Relaxed structures: Sn2S3Se

In Sn2S3Se, a fraction x of the Se atoms was replaced by Te. Every composition used one cell of 12 atoms with 2 of these sites, and the atoms and the lattice relaxed.

Sn2S3Te (Pm), relaxed in PBE+D3(BJ):
{"group": "Pm", "cell": {"a": 6.562, "b": 3.745, "c": 12.087, "beta": 91.5}, "sites": [["S", "1a", 0.0214, 0, 0.4794], ["S", "1a", 0.6726, 0, 0.2397], ["S", "1a", 0.9837, 0, 0.0136], ["S", "1b", 0.1746, 0.5, 0.2386], ["S", "1b", 0.4962, 0.5, 0.0079], ["S", "1b", 0.8233, 0.5, 0.769], ["Sn", "1a", 0.3417, 0, 0.3587], ["Sn", "1a", 0.6549, 0, 0.8845], ["Sn", "1b", 0.1471, 0.5, 0.897], ["Sn", "1b", 0.8505, 0.5, 0.3593], ["Te", "1a", 0.3054, 0, 0.7336], ["Te", "1b", 0.5287, 0.5, 0.5186]]}
